Relaxed structures: Hg2SSe

In Hg2SSe, one Se atom in 9 (site 2 of 3) was replaced by P, Cl or Sb. All runs used one cell of 36 atoms, in which the atoms and the lattice relaxed.

Hg2SSe (P3m1), relaxed in PBE (VASP):
{"group": "P3m1", "cell": {"a": 4.336, "c": 21.301}, "sites": [["Hg", "1a", 0, 0, 0.0061], ["Hg", "1a", 0, 0, 0.4987], ["Hg", "1b", "1/3", "2/3", 0.3393], ["Hg", "1b", "1/3", "2/3", 0.6586], ["Hg", "1c", "2/3", "1/3", 0.1658], ["Hg", "1c", "2/3", "1/3", 0.8325], ["S", "1a", 0, 0, 0.1278], ["S", "1a", 0, 0, 0.6214], ["S", "1b", "1/3", "2/3", 0.461], ["Se", "1b", "1/3", "2/3", 0.7864], ["Se", "1c", "2/3", "1/3", 0.293], ["Se", "1c", "2/3", "1/3", 0.9593]]}

P substituting for Se (site 2 of 3) in Hg2SSe (P3m1), 1 in 9, spin-polarized, relaxed in PBE (VASP):
{"group": "P31m", "cell": {"a": 7.485, "c": 21.24}, "sites": [["Hg", "1a", 0, 0, 0.33], ["Hg", "1a", 0, 0, 0.66], ["Hg", "2b", "1/3", "2/3", 0.3394], ["Hg", "2b", "1/3", "2/3", 0.66], ["Hg", "3c", 0, 0.3112, 0.1721], ["Hg", "3c", 0, 0.333, 0.8355], ["Hg", "3c", 0, 0.6669, 0.4989], ["Hg", "3c", 0, 0.6728, 0.9962], ["P", "1a", 0, 0, 0.2124], ["S", "1a", 0, 0, 0.539], ["S", "2b", "1/3", "2/3", 0.5388], ["S", "3c", 0, 0.6666, 0.8732], ["S", "3c", 0, 0.6684, 0.3774], ["Se", "2b", "1/3", "2/3", 0.2111], ["Se", "3c", 0, 0.3334, 0.7075], ["Se", "3c", 0, 0.3371, 0.0425]]}

Cl substituting for Se (site 2 of 3) in Hg2SSe (P3m1), 1 in 9, relaxed in PBE (VASP):
{"group": "P31m", "cell": {"a": 7.551, "c": 21.283}, "sites": [["Cl", "1a", 0, 0, 0.7911], ["Hg", "1a", 0, 0, 0.3386], ["Hg", "1a", 0, 0, 0.6434], ["Hg", "2b", "1/3", "2/3", 0.3386], ["Hg", "2b", "1/3", "2/3", 0.652], ["Hg", "3c", 0, 0.3338, 0.4945], ["Hg", "3c", 0, 0.3452, 0.0082], ["Hg", "3c", 0, 0.6358, 0.8379], ["Hg", "3c", 0, 0.6662, 0.1661], ["S", "1a", 0, 0, 0.4623], ["S", "2b", "1/3", "2/3", 0.4623], ["S", "3c", 0, 0.3334, 0.6221], ["S", "3c", 0, 0.3335, 0.1296], ["Se", "2b", "1/3", "2/3", 0.7839], ["Se", "3c", 0, 0.6668, 0.294], ["Se", "3c", 0, 0.675, 0.9613]]}

Sb substituting for Se (site 2 of 3) in Hg2SSe (P3m1), 1 in 9, spin-polarized, relaxed in PBE (VASP):
{"group": "P31m", "cell": {"a": 7.518, "c": 21.469}, "sites": [["Hg", "1a", 0, 0, 0.3416], ["Hg", "1a", 0, 0, 0.6594], ["Hg", "2b", "1/3", "2/3", 0.344], ["Hg", "2b", "1/3", "2/3", 0.6622], ["Hg", "3c", 0, 0.3328, 0.8333], ["Hg", "3c", 0, 0.3375, 0.1643], ["Hg", "3c", 0, 0.6639, 0.5031], ["Hg", "3c", 0, 0.6744, 0.9917], ["S", "1a", 0, 0, 0.5393], ["S", "2b", "1/3", "2/3", 0.5414], ["S", "3c", 0, 0.6639, 0.3817], ["S", "3c", 0, 0.6669, 0.8711], ["Sb", "1a", 0, 0, 0.2139], ["Se", "2b", "1/3", "2/3", 0.2142], ["Se", "3c", 0, 0.3321, 0.7073], ["Se", "3c", 0, 0.3393, 0.0383]]}
